Relaxed structures: Ta2W2C3Si

Films of Ta2W2C3Si with (010) faces were cut to different thicknesses. Each has the bulk's composition, and bare surfaces. Indices refer to the conventional cell of the ordered crystal (C2/m). The in-plane lattice was held at the bulk's, and all atoms relaxed.

The (010) surface of Ta2W2C3Si (C2/m), 4.6 Å film, relaxed in PBEsol:
24
Lattice="5.6426 0.0006 0 -1.4701 11.1948 0 0 0 16.07" pbc="T T F"
Si 2.821 0 6.121
C 1.506 2.827 6.531
C -0.735 5.597 6.482
C 2.667 8.369 6.531
Ta -0.197 1.547 6.618
Ta 4.37 9.648 6.618
W 3.421 4.114 6.695
W 0.752 7.081 6.695
C 0 0 8.035
W 2.446 1.727 8.035
C 4.267 2.725 8.035
Ta 0.293 4.081 8.035
Si 2.086 5.598 8.035
Ta 3.879 7.115 8.035
C -0.095 8.471 8.035
W 1.727 9.468 8.035
W 3.421 4.114 9.375
W 0.752 7.081 9.375
Ta -0.197 1.547 9.452
C 1.506 2.827 9.539
C 2.667 8.369 9.539
Ta 4.37 9.648 9.452
C -0.735 5.597 9.588
Si 2.821 0 9.949

The (010) surface of Ta2W2C3Si (C2/m), 6.1 Å film, relaxed in PBEsol:
32
Lattice="5.6426 0.0006 0 -1.4701 11.1948 0 0 0 17.6049" pbc="T T F"
Si 2.821 0 5.978
C -0.735 5.597 6.528
C 0.872 2.392 6.578
C 3.301 8.803 6.578
W 2.6 3.283 6.661
W 1.572 7.913 6.661
Ta 4.777 1.329 6.923
Ta -0.604 9.867 6.923
Si 2.086 5.598 7.166
Ta -0.069 4.105 7.713
Ta 4.242 7.09 7.713
C 3.87 2.712 8.155
C 0.302 8.484 8.155
C 0 0 8.304
W 1.875 1.255 8.27
W 2.297 9.941 8.27
W 3.032 4.343 9.335
C -0.735 5.597 9.301
W 1.14 6.852 9.335
C 1.037 2.886 9.45
C 3.135 8.309 9.45
Ta 4.977 1.493 9.892
Ta -0.804 9.703 9.892
Si 2.821 0 10.439
Ta 0.131 4.269 10.682
Ta 4.042 6.926 10.682
W 2.307 2.315 10.944
W 1.865 8.88 10.944
C 4.036 3.206 11.027
C 0.136 7.99 11.027
C 0 0 11.077
Si 2.086 5.598 11.627

The (010) surface of Ta2W2C3Si (C2/m), 7.7 Å film, relaxed in PBEsol:
40
Lattice="5.6426 0.0006 0 -1.4701 11.1948 0 0 0 19.1399" pbc="T T F"
Si 2.821 0 5.69
C 0.913 2.82 6.526
C 3.259 8.375 6.526
Ta 4.843 1.442 6.605
C -0.735 5.597 6.648
Ta -0.671 9.753 6.605
W 2.613 3.84 6.807
W 1.56 7.356 6.807
W 1.859 1.342 7.727
W 2.313 9.853 7.727
C 0 0 7.937
Ta -0.227 4.178 7.93
Ta 4.4 7.018 7.93
C 3.784 2.554 7.976
C 0.388 8.641 7.976
Si 2.086 5.598 8.406
Si 2.821 0 9.57
Ta 4.974 1.352 9.57
C 1.029 2.479 9.57
W 2.736 3.424 9.57
C -0.735 5.597 9.57
W 1.436 7.772 9.57
C 3.143 8.716 9.57
Ta -0.801 9.844 9.57
Si 2.086 5.598 10.734
C 0 0 11.203
C 3.784 2.554 11.164
Ta -0.227 4.178 11.21
Ta 4.4 7.018 11.21
C 0.388 8.641 11.164
W 1.859 1.342 11.413
W 2.313 9.853 11.413
W 2.613 3.84 12.333
W 1.56 7.356 12.333
Ta 4.843 1.442 12.535
C -0.735 5.597 12.492
Ta -0.671 9.753 12.535
C 0.913 2.82 12.614
C 3.259 8.375 12.614
Si 2.821 0 13.45
